Relaxed structures: WSSe

Biaxial strain was applied to a sheet of WSSe in its plane. Positive strain is tensile. Only the atoms relaxed in the strained cells.

A sheet of WSSe, -1% biaxial strain in its plane, relaxed in PBEsol (VASP):
6
Lattice="5.4948 0 0 0 3.177 0 0 0 16.4005" pbc="T T F"
Se 3.705 0 6.494
S 0.963 1.589 6.639
W 1.849 0 8.201
W 4.649 1.589 8.201
S 0.963 1.589 9.763
Se 3.705 0 9.908

A sheet of WSSe, -0.5% biaxial strain in its plane, relaxed in PBEsol (VASP):
6
Lattice="5.5226 0 0 0 3.193 0 0 0 16.4005" pbc="T T F"
Se 3.723 0 6.501
S 0.968 1.597 6.644
W 1.857 0 8.201
W 4.675 1.597 8.201
S 0.968 1.597 9.758
Se 3.723 0 9.901

A sheet of WSSe, +0.5% biaxial strain in its plane, relaxed in PBEsol (VASP):
6
Lattice="5.5781 0 0 0 3.2251 0 0 0 16.4005" pbc="T T F"
Se 3.76 0 6.515
S 0.978 1.613 6.653
W 1.872 0 8.201
W 4.725 1.613 8.201
S 0.978 1.613 9.749
Se 3.76 0 9.887

A sheet of WSSe, +1% biaxial strain in its plane, relaxed in PBEsol (VASP):
6
Lattice="5.6058 0 0 0 3.2412 0 0 0 16.4005" pbc="T T F"
Se 3.779 0 6.522
S 0.983 1.621 6.658
W 1.88 0 8.201
W 4.751 1.621 8.201
S 0.983 1.621 9.744
Se 3.779 0 9.879
